Relaxed structures: C4H3N3

A uniaxial stress strained C4H3N3 along [001]. Positive strain is tensile. The atoms and the rest of the lattice relaxed, so that the only stress is the imposed one.

C4H3N3 (Pc), relaxed in r2SCAN+D3(BJ)-ATM (our DFT code):
{"group": "Pc", "cell": {"a": 5.669, "b": 3.669, "c": 10.172, "beta": 97.49}, "sites": [["C", "2a", 0.0221, 0.0683, 0.5436], ["C", "2a", 0.5003, 0.3004, 0.8765], ["C", "2a", 0.6862, 0.1658, 0.9687], ["C", "2a", 0.6945, 0.1553, 0.1048], ["H", "2a", 0.1954, 0.193, 0.553], ["H", "2a", 0.5694, 0.2423, 0.1695], ["H", "2a", 0.9651, 0.0325, 0.7491], ["N", "2a", 0.3476, 0.4119, 0.8003], ["N", "2a", 0.8935, 0.0243, 0.9314], ["N", "2a", 0.9084, 0.0069, 0.1498]]}

C4H3N3 (Pc), relaxed in LDA (CP2K):
{"group": "Pc", "cell": {"a": 5.527, "b": 3.565, "c": 9.885, "beta": 96.0}, "sites": [["C", "2a", 0.0289, 0.0693, 0.545], ["C", "2a", 0.5023, 0.3007, 0.8713], ["C", "2a", 0.688, 0.1663, 0.9652], ["C", "2a", 0.6889, 0.1599, 0.1045], ["H", "2a", 0.2083, 0.1975, 0.5565], ["H", "2a", 0.5535, 0.2537, 0.1697], ["H", "2a", 0.9556, 0.0199, 0.7601], ["N", "2a", 0.3483, 0.4156, 0.7927], ["N", "2a", 0.9031, 0.0215, 0.929], ["N", "2a", 0.9054, 0.0112, 0.1527]]}

C4H3N3 (Pc), +1.5% uniaxial strain along [001], relaxed in HSE06+D3 (VASP):
{"group": "Pc", "cell": {"a": 5.648, "b": 3.797, "c": 10.3, "beta": 98.03}, "sites": [["C", "2a", 0.0203, 0.0633, 0.5463], ["C", "2a", 0.5044, 0.3088, 0.8756], ["C", "2a", 0.6881, 0.1732, 0.969], ["C", "2a", 0.6936, 0.1652, 0.1028], ["H", "2a", 0.1923, 0.1905, 0.5575], ["H", "2a", 0.5678, 0.2552, 0.1651], ["H", "2a", 0.961, 0.0245, 0.7478], ["N", "2a", 0.3549, 0.4207, 0.7984], ["N", "2a", 0.8946, 0.029, 0.9346], ["N", "2a", 0.9054, 0.0151, 0.1497]]}

C4H3N3 (Pc), +1.5% uniaxial strain along [001], relaxed in rVV10 (our DFT code):
{"group": "Pc", "cell": {"a": 5.561, "b": 3.655, "c": 10.363, "beta": 97.39}, "sites": [["C", "2a", 0.027, 0.073, 0.5457], ["C", "2a", 0.4984, 0.3034, 0.876], ["C", "2a", 0.6847, 0.1661, 0.9689], ["C", "2a", 0.6899, 0.1604, 0.1032], ["H", "2a", 0.2039, 0.2016, 0.5568], ["H", "2a", 0.5603, 0.2529, 0.1658], ["H", "2a", 0.9656, 0.0273, 0.7485], ["N", "2a", 0.3466, 0.4178, 0.7981], ["N", "2a", 0.898, 0.0182, 0.9337], ["N", "2a", 0.908, 0.0088, 0.1499]]}

C4H3N3 (Pc), +1.5% uniaxial strain along [001], relaxed in r2SCAN+D3(BJ) (our DFT code):
{"group": "Pc", "cell": {"a": 5.595, "b": 3.643, "c": 10.317, "beta": 97.61}, "sites": [["C", "2a", 0.0239, 0.0753, 0.5445], ["C", "2a", 0.4984, 0.299, 0.8773], ["C", "2a", 0.6846, 0.1623, 0.9695], ["C", "2a", 0.6926, 0.1561, 0.1038], ["H", "2a", 0.1989, 0.203, 0.5546], ["H", "2a", 0.5665, 0.2475, 0.1673], ["H", "2a", 0.9679, 0.0317, 0.7467], ["N", "2a", 0.3465, 0.4125, 0.8005], ["N", "2a", 0.8941, 0.0158, 0.9335], ["N", "2a", 0.9089, 0.0054, 0.149]]}

C4H3N3 (Pc), +1.5% uniaxial strain along [001], relaxed in r2SCAN+D3(BJ)-ATM (our DFT code):
{"group": "Pc", "cell": {"a": 5.627, "b": 3.661, "c": 10.325, "beta": 97.64}, "sites": [["C", "2a", 0.0227, 0.0729, 0.5448], ["C", "2a", 0.4996, 0.2971, 0.8771], ["C", "2a", 0.6853, 0.1627, 0.9695], ["C", "2a", 0.6933, 0.1579, 0.1036], ["H", "2a", 0.1968, 0.1998, 0.5551], ["H", "2a", 0.5678, 0.2494, 0.1669], ["H", "2a", 0.9669, 0.0285, 0.7467], ["N", "2a", 0.3481, 0.4083, 0.8004], ["N", "2a", 0.8936, 0.0167, 0.9336], ["N", "2a", 0.9084, 0.0084, 0.149]]}

C4H3N3 (Pc), +1.5% uniaxial strain along [001], relaxed in LDA (CP2K):
{"group": "Pc", "cell": {"a": 5.485, "b": 3.554, "c": 10.029, "beta": 96.3}, "sites": [["C", "2a", 0.0295, 0.0729, 0.5465], ["C", "2a", 0.5018, 0.2998, 0.8718], ["C", "2a", 0.6872, 0.1647, 0.966], ["C", "2a", 0.6875, 0.1627, 0.1034], ["H", "2a", 0.2098, 0.2032, 0.559], ["H", "2a", 0.5516, 0.2601, 0.1671], ["H", "2a", 0.9574, 0.0173, 0.7573], ["N", "2a", 0.3494, 0.4148, 0.7922], ["N", "2a", 0.9032, 0.016, 0.9313], ["N", "2a", 0.9052, 0.0124, 0.1521]]}

C4H3N3 (Pc), +3% uniaxial strain along [001], relaxed in HSE06+D3 (VASP):
{"group": "Pc", "cell": {"a": 5.611, "b": 3.787, "c": 10.452, "beta": 98.23}, "sites": [["C", "2a", 0.021, 0.0664, 0.5474], ["C", "2a", 0.5039, 0.3068, 0.8763], ["C", "2a", 0.6873, 0.1713, 0.9697], ["C", "2a", 0.6924, 0.1669, 0.1017], ["H", "2a", 0.1939, 0.195, 0.5594], ["H", "2a", 0.566, 0.2598, 0.1626], ["H", "2a", 0.9624, 0.0221, 0.7454], ["N", "2a", 0.3554, 0.4184, 0.7986], ["N", "2a", 0.8948, 0.0241, 0.9367], ["N", "2a", 0.9053, 0.0158, 0.1489]]}

C4H3N3 (Pc), +3% uniaxial strain along [001], relaxed in rVV10 (our DFT code):
{"group": "Pc", "cell": {"a": 5.519, "b": 3.651, "c": 10.516, "beta": 97.67}, "sites": [["C", "2a", 0.0278, 0.0754, 0.547], ["C", "2a", 0.4979, 0.3036, 0.8765], ["C", "2a", 0.6839, 0.166, 0.9697], ["C", "2a", 0.6885, 0.1631, 0.1021], ["H", "2a", 0.2057, 0.2059, 0.5589], ["H", "2a", 0.5583, 0.2583, 0.1633], ["H", "2a", 0.9669, 0.0255, 0.7461], ["N", "2a", 0.3472, 0.4178, 0.798], ["N", "2a", 0.8985, 0.0149, 0.936], ["N", "2a", 0.9079, 0.0099, 0.1491]]}

C4H3N3 (Pc), +3% uniaxial strain along [001], relaxed in r2SCAN+D3(BJ) (our DFT code):
{"group": "Pc", "cell": {"a": 5.556, "b": 3.639, "c": 10.469, "beta": 97.86}, "sites": [["C", "2a", 0.0246, 0.0786, 0.5458], ["C", "2a", 0.4978, 0.2974, 0.8778], ["C", "2a", 0.6838, 0.1607, 0.9702], ["C", "2a", 0.6914, 0.1584, 0.1026], ["H", "2a", 0.2004, 0.2082, 0.5568], ["H", "2a", 0.5647, 0.253, 0.1646], ["H", "2a", 0.9694, 0.0294, 0.7444], ["N", "2a", 0.347, 0.4105, 0.8005], ["N", "2a", 0.8944, 0.0108, 0.9357], ["N", "2a", 0.9088, 0.0065, 0.1483]]}

C4H3N3 (Pc), +3% uniaxial strain along [001], relaxed in r2SCAN+D3(BJ)-ATM (our DFT code):
{"group": "Pc", "cell": {"a": 5.588, "b": 3.656, "c": 10.478, "beta": 97.93}, "sites": [["C", "2a", 0.0235, 0.076, 0.546], ["C", "2a", 0.499, 0.2962, 0.8777], ["C", "2a", 0.6845, 0.1614, 0.9702], ["C", "2a", 0.6921, 0.1599, 0.1024], ["H", "2a", 0.1984, 0.2047, 0.5572], ["H", "2a", 0.566, 0.2542, 0.1643], ["H", "2a", 0.9684, 0.0267, 0.7444], ["N", "2a", 0.3484, 0.4073, 0.8003], ["N", "2a", 0.8939, 0.0123, 0.9359], ["N", "2a", 0.9084, 0.009, 0.1483]]}

C4H3N3 (Pc), +3% uniaxial strain along [001], relaxed in LDA (CP2K):
{"group": "Pc", "cell": {"a": 5.447, "b": 3.543, "c": 10.177, "beta": 96.64}, "sites": [["C", "2a", 0.0301, 0.0754, 0.5477], ["C", "2a", 0.5013, 0.3003, 0.8724], ["C", "2a", 0.686, 0.1653, 0.1023], ["C", "2a", 0.6863, 0.1646, 0.9669], ["H", "2a", 0.2114, 0.2075, 0.5612], ["H", "2a", 0.5496, 0.2653, 0.1647], ["H", "2a", 0.9591, 0.0162, 0.7544], ["N", "2a", 0.3502, 0.415, 0.792], ["N", "2a", 0.9035, 0.0127, 0.9336], ["N", "2a", 0.905, 0.0133, 0.1514]]}

C4H3N3 (Pc), +4.5% uniaxial strain along [001], relaxed in HSE06+D3 (VASP) (doubtful: two programs disagree under rVV10):
{"group": "Pc", "cell": {"a": 5.572, "b": 3.782, "c": 10.603, "beta": 98.5}, "sites": [["C", "2a", 0.0217, 0.0694, 0.5486], ["C", "2a", 0.5034, 0.3057, 0.8769], ["C", "2a", 0.6865, 0.1701, 0.9704], ["C", "2a", 0.6912, 0.1687, 0.1005], ["H", "2a", 0.1955, 0.1995, 0.5613], ["H", "2a", 0.5642, 0.2642, 0.1601], ["H", "2a", 0.9636, 0.0204, 0.7431], ["N", "2a", 0.3559, 0.417, 0.7987], ["N", "2a", 0.8952, 0.0199, 0.9389], ["N", "2a", 0.9052, 0.0164, 0.1481]]}

C4H3N3 (Pc), +4.5% uniaxial strain along [001], relaxed in rVV10 (our DFT code) (doubtful: two programs disagree under rVV10):
{"group": "Pc", "cell": {"a": 5.476, "b": 3.649, "c": 10.668, "beta": 97.94}, "sites": [["C", "2a", 0.0286, 0.078, 0.5483], ["C", "2a", 0.4974, 0.3033, 0.877], ["C", "2a", 0.6832, 0.1654, 0.9703], ["C", "2a", 0.6871, 0.166, 0.1008], ["H", "2a", 0.2073, 0.2104, 0.5611], ["H", "2a", 0.5562, 0.2643, 0.1607], ["H", "2a", 0.968, 0.0229, 0.7439], ["N", "2a", 0.3479, 0.4171, 0.798], ["N", "2a", 0.899, 0.0109, 0.9382], ["N", "2a", 0.9077, 0.0114, 0.1484]]}

C4H3N3 (Pc), +4.5% uniaxial strain along [001], relaxed in r2SCAN+D3(BJ) (our DFT code) (doubtful: two programs disagree under rVV10):
{"group": "Pc", "cell": {"a": 5.519, "b": 3.637, "c": 10.621, "beta": 98.19}, "sites": [["C", "2a", 0.0254, 0.0806, 0.5471], ["C", "2a", 0.4972, 0.2973, 0.8783], ["C", "2a", 0.6831, 0.1604, 0.9709], ["C", "2a", 0.6902, 0.1607, 0.1014], ["H", "2a", 0.202, 0.2119, 0.5589], ["H", "2a", 0.5629, 0.2577, 0.162], ["H", "2a", 0.9706, 0.0278, 0.7422], ["N", "2a", 0.3473, 0.41, 0.8005], ["N", "2a", 0.8949, 0.0079, 0.9379], ["N", "2a", 0.9088, 0.0075, 0.1475]]}

C4H3N3 (Pc), +4.5% uniaxial strain along [001], relaxed in r2SCAN+D3(BJ)-ATM (our DFT code):
{"group": "Pc", "cell": {"a": 5.549, "b": 3.653, "c": 10.629, "beta": 98.25}, "sites": [["C", "2a", 0.0242, 0.0783, 0.5473], ["C", "2a", 0.4983, 0.2958, 0.8782], ["C", "2a", 0.6837, 0.1609, 0.9708], ["C", "2a", 0.6908, 0.1621, 0.1013], ["H", "2a", 0.2001, 0.2086, 0.5593], ["H", "2a", 0.5642, 0.2589, 0.1617], ["H", "2a", 0.9698, 0.025, 0.7422], ["N", "2a", 0.3488, 0.4067, 0.8003], ["N", "2a", 0.8943, 0.009, 0.9381], ["N", "2a", 0.9083, 0.0099, 0.1476]]}

C4H3N3 (Pc), +4.5% uniaxial strain along [001], relaxed in LDA (CP2K):
{"group": "Pc", "cell": {"a": 5.405, "b": 3.536, "c": 10.325, "beta": 97.0}, "sites": [["C", "2a", 0.0309, 0.0778, 0.549], ["C", "2a", 0.5006, 0.3013, 0.873], ["C", "2a", 0.6846, 0.1679, 0.1012], ["C", "2a", 0.6853, 0.1648, 0.9677], ["H", "2a", 0.2131, 0.2119, 0.5633], ["H", "2a", 0.5477, 0.2704, 0.1624], ["H", "2a", 0.9609, 0.0154, 0.7517], ["N", "2a", 0.3509, 0.4159, 0.7918], ["N", "2a", 0.9037, 0.0098, 0.9359], ["N", "2a", 0.9049, 0.014, 0.1507]]}

C4H3N3 (Pc), +4.5% uniaxial strain along [001], other dimensions held, relaxed in HSE06+D3 (VASP):
{"group": "Pc", "cell": {"a": 5.69, "b": 3.809, "c": 10.604, "beta": 98.03}, "sites": [["C", "2a", 0.0177, 0.0651, 0.5484], ["C", "2a", 0.5081, 0.296, 0.8772], ["C", "2a", 0.6884, 0.1668, 0.9705], ["C", "2a", 0.6927, 0.169, 0.1006], ["H", "2a", 0.1886, 0.1917, 0.5611], ["H", "2a", 0.5676, 0.2638, 0.1602], ["H", "2a", 0.9597, 0.0133, 0.743], ["N", "2a", 0.3629, 0.4015, 0.799], ["N", "2a", 0.8936, 0.0193, 0.9388], ["N", "2a", 0.903, 0.0213, 0.148]]}

C4H3N3 (Pc), +4.5% uniaxial strain along [001], other dimensions held, relaxed in rVV10 (our DFT code):
{"group": "Pc", "cell": {"a": 5.61, "b": 3.661, "c": 10.669, "beta": 97.58}, "sites": [["C", "2a", 0.0245, 0.0714, 0.5483], ["C", "2a", 0.5021, 0.2921, 0.877], ["C", "2a", 0.6853, 0.1626, 0.9704], ["C", "2a", 0.689, 0.167, 0.1009], ["H", "2a", 0.2002, 0.1992, 0.5612], ["H", "2a", 0.5601, 0.264, 0.1606], ["H", "2a", 0.9639, 0.0143, 0.7439], ["N", "2a", 0.3546, 0.398, 0.7979], ["N", "2a", 0.8973, 0.0118, 0.9382], ["N", "2a", 0.9055, 0.0181, 0.1484]]}

C4H3N3 (Pc), +4.5% uniaxial strain along [001], other dimensions held, relaxed in r2SCAN+D3(BJ) (our DFT code):
{"group": "Pc", "cell": {"a": 5.641, "b": 3.651, "c": 10.622, "beta": 97.73}, "sites": [["C", "2a", 0.0215, 0.0756, 0.5467], ["C", "2a", 0.5016, 0.2861, 0.8787], ["C", "2a", 0.6851, 0.157, 0.971], ["C", "2a", 0.692, 0.1612, 0.1015], ["H", "2a", 0.1953, 0.2027, 0.5585], ["H", "2a", 0.5666, 0.2573, 0.1622], ["H", "2a", 0.9669, 0.0199, 0.742], ["N", "2a", 0.3534, 0.3912, 0.801], ["N", "2a", 0.8933, 0.0075, 0.9378], ["N", "2a", 0.9068, 0.0131, 0.1474]]}

C4H3N3 (Pc), +4.5% uniaxial strain along [001], other dimensions held, relaxed in r2SCAN+D3(BJ)-ATM (our DFT code):
{"group": "Pc", "cell": {"a": 5.672, "b": 3.669, "c": 10.63, "beta": 97.83}, "sites": [["C", "2a", 0.0204, 0.0737, 0.5469], ["C", "2a", 0.5027, 0.285, 0.8786], ["C", "2a", 0.6856, 0.1575, 0.971], ["C", "2a", 0.6926, 0.1621, 0.1014], ["H", "2a", 0.1933, 0.2001, 0.5588], ["H", "2a", 0.5679, 0.2579, 0.1619], ["H", "2a", 0.9661, 0.0182, 0.742], ["N", "2a", 0.3548, 0.3887, 0.8008], ["N", "2a", 0.8927, 0.0086, 0.938], ["N", "2a", 0.9064, 0.0148, 0.1474]]}

C4H3N3 (Pc), +4.5% uniaxial strain along [001], other dimensions held, relaxed in LDA (CP2K):
{"group": "Pc", "cell": {"a": 5.539, "b": 3.562, "c": 10.326, "beta": 96.44}, "sites": [["C", "2a", 0.026, 0.072, 0.5493], ["C", "2a", 0.5068, 0.2881, 0.8727], ["C", "2a", 0.6863, 0.1708, 0.1011], ["C", "2a", 0.688, 0.1614, 0.9677], ["H", "2a", 0.2044, 0.2022, 0.5641], ["H", "2a", 0.5517, 0.274, 0.1619], ["H", "2a", 0.9552, 0.0047, 0.7518], ["N", "2a", 0.3601, 0.393, 0.7911], ["N", "2a", 0.9018, 0.0226, 0.1508], ["N", "2a", 0.9021, 0.0084, 0.9362]]}
